Relaxed structures: Ga4Al12SiN15

A second Si atom was put on N sites at different distances from the first, in Si-doped GaAl3N4. All runs used one cell of 32 atoms, in which the atoms and the lattice relaxed.

Ga4Al12SiN15 (R3m), spin-polarized, relaxed in PBEsol (VASP):
{"group": "R3m", "cell": {"a": 12.675, "c": 7.772}, "sites": [["Al", "9b", 0.0842, 0.1684, 0.6616], ["Al", "9b", 0.195, 0.0975, 0.3487], ["Al", "18c", 0.088, 0.4177, 0.6673], ["Ga", "3a", 0, 0, 0.9625], ["Ga", "9b", 0.0037, 0.5019, 0.0053], ["N", "9b", 0.0877, 0.1754, 0.9046], ["N", "9b", 0.1667, 0.3333, 0.5883], ["N", "9b", 0.1684, 0.0842, 0.5896], ["N", "18c", 0.0786, 0.4081, 0.9154], ["Si", "3a", 0, 0, 0.2471]]}

Ga2Al6SiN7 (Fmm2), close pair, relaxed in PBEsol (VASP):
{"group": "Fmm2", "cell": {"a": 12.39, "b": 13.019, "c": 9.292}, "sites": [["Al", "4a", 0, 0, 0.3254], ["Al", "4a", 0, 0, 0.7508], ["Al", "8b", 0.25, 0.25, 0.2445], ["Al", "16e", 0.1225, 0.1484, 0.9778], ["Al", "16e", 0.1306, 0.1248, 0.5108], ["Ga", "8c", 0, 0.2402, 0.2401], ["Ga", "8d", 0.2494, 0, 0.2691], ["N", "8c", 0, 0.1303, 0.4017], ["N", "8c", 0, 0.1349, 0.8544], ["N", "8d", 0.127, 0, 0.6258], ["N", "16e", 0.1293, 0.2461, 0.6201], ["N", "16e", 0.2473, 0.1342, 0.3745], ["Si", "8d", 0.0977, 0, 0.1099]]}

Ga2Al6SiN7 (Pm), far pair, spin-polarized, relaxed in PBEsol (VASP):
{"group": "Pm", "cell": {"a": 4.636, "b": 6.446, "c": 6.35, "beta": 90.29}, "sites": [["Al", "1a", 0.9445, 0, 0.5316], ["Al", "1b", 0.0152, 0.5, 0.9933], ["Al", "2c", 0.4867, 0.2573, 0.7504], ["Al", "2c", 0.5478, 0.2813, 0.2489], ["Ga", "1a", 0.9483, 0, 0.9778], ["Ga", "1b", 0.0154, 0.5, 0.5056], ["N", "1a", 0.2514, 0, 0.7431], ["N", "1b", 0.2564, 0.5, 0.755], ["N", "1b", 0.2616, 0.5, 0.2445], ["N", "2c", 0.7446, 0.2606, 0.514], ["N", "2c", 0.7471, 0.2718, 0.9854], ["Si", "1a", 0.2547, 0, 0.2516]]}
